Relaxed structures: AlBN2

Hydrostatic pressure was applied to AlBN2. The atoms and the lattice relaxed at each pressure.

AlBN2 (Pmma), unstable to distortion according to a learned potential, relaxed in rev-vdW-DF2 (VASP):
{"group": "Pmma", "cell": {"a": 6.759, "b": 2.755, "c": 5.013}, "sites": [["Al", "2e", 0.25, 0, 0.9066], ["B", "2f", 0.25, 0.5, 0.4083], ["N", "2e", 0.25, 0, 0.5475], ["N", "2f", 0.25, 0.5, 0.1219]]}

AlBN2 (Pmma), at 1.5 GPa, relaxed in rev-vdW-DF2 (VASP):
{"group": "Pmma", "cell": {"a": 6.468, "b": 2.744, "c": 5.013}, "sites": [["Al", "2e", 0.25, 0, 0.911], ["B", "2f", 0.25, 0.5, 0.4141], ["N", "2e", 0.25, 0, 0.5528], ["N", "2f", 0.25, 0.5, 0.1277]]}

AlBN2 (Pmma), at 3 GPa, relaxed in rev-vdW-DF2 (VASP):
{"group": "Pmma", "cell": {"a": 6.272, "b": 2.735, "c": 5.011}, "sites": [["Al", "2e", 0.25, 0, 0.913], ["B", "2f", 0.25, 0.5, 0.4172], ["N", "2e", 0.25, 0, 0.5556], ["N", "2f", 0.25, 0.5, 0.1309]]}

AlBN2 (Pmma), at 4.5 GPa, relaxed in rev-vdW-DF2 (VASP):
{"group": "Pmma", "cell": {"a": 6.123, "b": 2.726, "c": 5.01}, "sites": [["Al", "2e", 0.25, 0, 0.9139], ["B", "2f", 0.25, 0.5, 0.419], ["N", "2e", 0.25, 0, 0.5572], ["N", "2f", 0.25, 0.5, 0.1328]]}
